Crystal record: Zr2TiC (P63/mmc)

This crystal was derived from Zr2AlC (P63/mmc) by replacing Al by Ti.

Method
VASP relaxed the cell in PBEsol, with PBE PAW potentials (C, Ti_sv, Zr_sv), a 520 eV cutoff, Gaussian smearing of 0.1 eV. A copy was also relaxed with the machine-learned potential SevenNet-0.

Computing times, on virtual CPUs of a shared server
Method | k-points | One run
PBEsol (VASP) | 14×14×3 | 2.9 min on 2 CPUs
SevenNet-0 | n/a | under 1 s on 1 CPU
One run is the wall time to compute the 8-atom cell from scratch, at fixed geometry with those k-points, plus any analysis of its bands, orbitals and charges, which differs between methods.

The density of states is a broadened average over interpolated bands, and can be 20% or more from the value at the Fermi level itself. The formation energy's elemental references include diamond-cubic C.

Properties
Formation energy (eV/atom): PBEsol gives −0.400, SevenNet-0 gives −0.378
Volume per atom (Å³): PBEsol gives 16.89, SevenNet-0 gives 17.39
Bulk modulus (GPa): SevenNet-0 gives 105
Density of states at E_F (states/eV per atom): PBEsol gives 0.63

It has no band gap in PBEsol, and the states at the Fermi level are mainly Ti d and Zr d.

Stability
At 0 K, SevenNet-0 finds it unstable, with imaginary vibration in a supercell of 32 atoms (down to 70i cm⁻¹).

Structure
{"space_group": "P63/mmc (No. 194)", "abc_angstrom": [3.219, 3.219, 15.057], "angles": [90, 90, 120], "sites": [["C", "2a", 0, 0, 0], ["Ti", "2d", 0.6667, 0.3333, 0.25], ["Zr", "4f", 0.3333, 0.6667, 0.0874]]}